Relaxed structures: GaAlB2N4

Hydrostatic pressure was applied to GaAlB2N4. The atoms and the lattice relaxed at each pressure.

GaAlB2N4 (R3m), relaxed in r2SCAN-L (VASP):
{"group": "R3m", "cell": {"a": 2.871, "c": 28.334}, "sites": [["Al", "3a", 0, 0, 0.5063], ["B", "3a", 0, 0, 0.2522], ["B", "3a", 0, 0, 0.9917], ["Ga", "3a", 0, 0, 0.7448], ["N", "3a", 0, 0, 0.1988], ["N", "3a", 0, 0, 0.4416], ["N", "3a", 0, 0, 0.6765], ["N", "3a", 0, 0, 0.938]]}

GaAlB2N4 (R3m), at 3 GPa, relaxed in r2SCAN (VASP):
{"group": "R3m", "cell": {"a": 2.855, "c": 28.22}, "sites": [["Al", "3a", 0, 0, 0.5063], ["B", "3a", 0, 0, 0.2522], ["B", "3a", 0, 0, 0.9918], ["Ga", "3a", 0, 0, 0.7448], ["N", "3a", 0, 0, 0.1988], ["N", "3a", 0, 0, 0.4415], ["N", "3a", 0, 0, 0.6766], ["N", "3a", 0, 0, 0.938]]}

GaAlB2N4 (R3m), at 3 GPa, relaxed in PBEsol (VASP):
{"group": "R3m", "cell": {"a": 2.847, "c": 28.247}, "sites": [["Al", "3a", 0, 0, 0.5061], ["B", "3a", 0, 0, 0.2526], ["B", "3a", 0, 0, 0.992], ["Ga", "3a", 0, 0, 0.7445], ["N", "3a", 0, 0, 0.1992], ["N", "3a", 0, 0, 0.4412], ["N", "3a", 0, 0, 0.6764], ["N", "3a", 0, 0, 0.938]]}

GaAlB2N4 (R3m), at 3 GPa, relaxed in r2SCAN-L (VASP):
{"group": "R3m", "cell": {"a": 2.858, "c": 28.251}, "sites": [["Al", "3a", 0, 0, 0.5063], ["B", "3a", 0, 0, 0.2523], ["B", "3a", 0, 0, 0.9918], ["Ga", "3a", 0, 0, 0.7447], ["N", "3a", 0, 0, 0.1988], ["N", "3a", 0, 0, 0.4416], ["N", "3a", 0, 0, 0.6765], ["N", "3a", 0, 0, 0.938]]}

GaAlB2N4 (R3m), at 6 GPa, relaxed in r2SCAN (VASP):
{"group": "R3m", "cell": {"a": 2.843, "c": 28.143}, "sites": [["Al", "3a", 0, 0, 0.5062], ["B", "3a", 0, 0, 0.2523], ["B", "3a", 0, 0, 0.9919], ["Ga", "3a", 0, 0, 0.7447], ["N", "3a", 0, 0, 0.1988], ["N", "3a", 0, 0, 0.4416], ["N", "3a", 0, 0, 0.6765], ["N", "3a", 0, 0, 0.938]]}

GaAlB2N4 (R3m), at 6 GPa, relaxed in PBEsol (VASP):
{"group": "R3m", "cell": {"a": 2.835, "c": 28.168}, "sites": [["Al", "3a", 0, 0, 0.4939], ["B", "3a", 0, 0, 0.008], ["B", "3a", 0, 0, 0.7473], ["Ga", "3a", 0, 0, 0.2556], ["N", "3a", 0, 0, 0.062], ["N", "3a", 0, 0, 0.3237], ["N", "3a", 0, 0, 0.5587], ["N", "3a", 0, 0, 0.8008]]}

GaAlB2N4 (R3m), at 6 GPa, relaxed in r2SCAN-L (VASP):
{"group": "R3m", "cell": {"a": 2.846, "c": 28.172}, "sites": [["Al", "3a", 0, 0, 0.5063], ["B", "3a", 0, 0, 0.2523], ["B", "3a", 0, 0, 0.9918], ["Ga", "3a", 0, 0, 0.7447], ["N", "3a", 0, 0, 0.1988], ["N", "3a", 0, 0, 0.4417], ["N", "3a", 0, 0, 0.6764], ["N", "3a", 0, 0, 0.938]]}

GaAlB2N4 (R3m), at 9 GPa, relaxed in r2SCAN (VASP):
{"group": "R3m", "cell": {"a": 2.832, "c": 28.07}, "sites": [["Al", "3a", 0, 0, 0.5062], ["B", "3a", 0, 0, 0.2524], ["B", "3a", 0, 0, 0.9919], ["Ga", "3a", 0, 0, 0.7447], ["N", "3a", 0, 0, 0.1988], ["N", "3a", 0, 0, 0.4416], ["N", "3a", 0, 0, 0.6765], ["N", "3a", 0, 0, 0.938]]}

GaAlB2N4 (R3m), at 9 GPa, relaxed in PBEsol (VASP):
{"group": "R3m", "cell": {"a": 2.823, "c": 28.093}, "sites": [["Al", "3a", 0, 0, 0.4939], ["B", "3a", 0, 0, 0.008], ["B", "3a", 0, 0, 0.7473], ["Ga", "3a", 0, 0, 0.2557], ["N", "3a", 0, 0, 0.062], ["N", "3a", 0, 0, 0.3237], ["N", "3a", 0, 0, 0.5587], ["N", "3a", 0, 0, 0.8008]]}

GaAlB2N4 (R3m), at 9 GPa, relaxed in r2SCAN-L (VASP):
{"group": "R3m", "cell": {"a": 2.834, "c": 28.097}, "sites": [["Al", "3a", 0, 0, 0.5062], ["B", "3a", 0, 0, 0.2524], ["B", "3a", 0, 0, 0.9919], ["Ga", "3a", 0, 0, 0.7446], ["N", "3a", 0, 0, 0.1989], ["N", "3a", 0, 0, 0.4417], ["N", "3a", 0, 0, 0.6764], ["N", "3a", 0, 0, 0.938]]}
